Crystal record: CoGaB2O6 (R-3)

The starting structure is a calculated one from the Alexandria database (agm002361490).

Method
VASP relaxed the cell in PBEsol, with PBE PAW potentials (B, O, Co, Ga_d), a 520 eV cutoff, Gaussian smearing of 0.02 eV. That geometry also served for the hybrid HSE06 (VASP) and the hybrid CAM-B3LYP (VASP).

Computing times, on virtual CPUs of a shared Intel Xeon server
Method | k-points | One run
PBEsol (VASP) | 8×8×8 | 2 min on 8 CPUs
r2SCAN (VASP) | 8×8×8 | 7 min on 6 CPUs
CAM-B3LYP (VASP) | 4×4×4 | 32 min on 16 CPUs
HSE06 (VASP) | 4×4×4 | 21 min on 16 CPUs
RPA@r2SCAN (VASP) | n/a | 2.4 h on 16 CPUs
One run is the wall time to compute the 10-atom cell from scratch, at fixed geometry with those k-points, plus any analysis of its bands, orbitals and charges, which differs between methods. The RPA's time for a cell covers about twenty starts of its program, on the primitive cell and several k-meshes, which count as one run.

CAM-B3LYP is a long-range-corrected hybrid that was made for molecules, and leaves out a solid's screening. CAM-B3LYP typically makes a semiconductor's gap 2.5 eV too wide. The spins were started parallel.

Properties
Band gap (eV): PBEsol gives 0.00, HSE06 gives 2.42, CAM-B3LYP gives 5.59
Formation energy (eV/atom): PBEsol gives −1.882
Spin moment per atom (μB): PBEsol gives 0.40, HSE06 gives 0.40, CAM-B3LYP gives 0.40
Volume per atom (Å³): PBEsol gives 8.66

It has no band gap in PBEsol.

Stability
In PBEsol an antiparallel order lies 822 meV per Co atom lower and has a gap of 1.26 eV. The RPA's numerical error is about 5 meV per atom in a crystal with a clear gap and 15 in one without (40 in a magnetic metal), or at times three times that, so it doesn't resolve smaller differences. Its formation energies count from magnetic elements whose own energies can be 0.1 to 0.2 eV per atom off. Per Co atom, the RPA's numerical error is 10 times as large. In RPA@r2SCAN (VASP), at the PBEsol geometry and so with some strain energy, this crystal's formation energy from the elements is −2.090 eV/atom, and a state without spin lies 147 meV per Co atom lower.

Structure
Trigonal, R-3 (No. 148, hexagonal axes), with a = 4.600 Å, c = 14.172 Å
B 6c (0, 0, 0.2492)
O 18f (0.3663, 0.0325, 0.0840)
Co 3a (0, 0, 0)
Ga 3b (0, 0, 1/2)

Ga has 6 O at 1.99 Å; Co has 6 O at 2.01 Å; B has 3 O at 1.38 Å.